Crystal record: MgZn3Se2STe (Pm)

This crystal was derived from MgZn3Se3Te (Amm2; itself made from ZnSe by substitution) by replacing 33.3% of the Se by S in an ordered pattern.

We optimised the atoms and lattice with plane-wave r2SCAN in our DFT code, keeping the symmetry. We then ran the hybrid HSE06 (our DFT code) on the result. For comparison we relaxed it with PBEsol (our DFT code).

Computing times, on virtual CPUs of a shared Intel Xeon server
Method | k-points | One run
r2SCAN (our DFT code) | 7×4×4 | 2.6 min on 2 CPUs
PBEsol (our DFT code) | 7×4×4 | 3.1 min on 1 CPU
r2SCAN+D3(BJ) (our DFT code) | 7×4×4 | 3 min on 1 CPU
rMS-RPBEl (VASP) | 7×4×4 | not given
HSE06 (our DFT code) | 4×2×2 | 3 min on 1 CPU
DD-r2SCANH (our DFT code) | 4×2×2 | 3.5 min on 1 CPU
One run is the wall time to compute the 8-atom cell from scratch, at fixed geometry with those k-points, plus any analysis of its bands, orbitals and charges, which differs between methods. One run of DD-r2SCANH (our DFT code) leaves out the run for its permittivity.

Spin-orbit coupling is left out of the properties listed below, though the crystal holds Te. The formation energy's elemental references include the S8 molecule.

The crystal is monoclinic (Pm). Its primitive cell in extended XYZ format, in Å:
8
Lattice="4.0852 0 0 0 4.1091 5.7825 0 -4.0919 5.7703" pbc="T T T"
Mg 2.043 -4.013 5.804
Zn 0 -1.952 8.548
Zn 2.043 -0.054 5.93
Zn 0 1.971 8.611
S 2.043 -1.987 7.265
Se 0 0.001 10.042
Se 2.043 2.017 7.238
Te 0 0.002 4.319

Mg has 1 S at 2.50 and 3 Se at 2.56 to 2.60 Å.

Property | Method and value
Band gap (eV) | r2SCAN gives 1.62, HSE06 gives 2.08, PBEsol gives 1.05
Formation energy (eV/atom) | r2SCAN gives −0.941, PBEsol gives −0.753
Volume per atom (Å³) | r2SCAN gives 24.19, PBEsol gives 23.80
Mean static permittivity | r2SCAN gives 9.0
Bulk modulus (GPa) | PBEsol gives 58
Harmonic-mean electron mass (m_e) | r2SCAN gives 0.178

In r2SCAN the gap is direct; the valence edge is mainly Te p.

At 0 K, r2SCAN finds no imaginary vibration at the zone centre. Its r2SCAN energy of mixing from MgZn3Se3Te and MgZn3S3Te in the Amm2 structure is +8 meV/atom.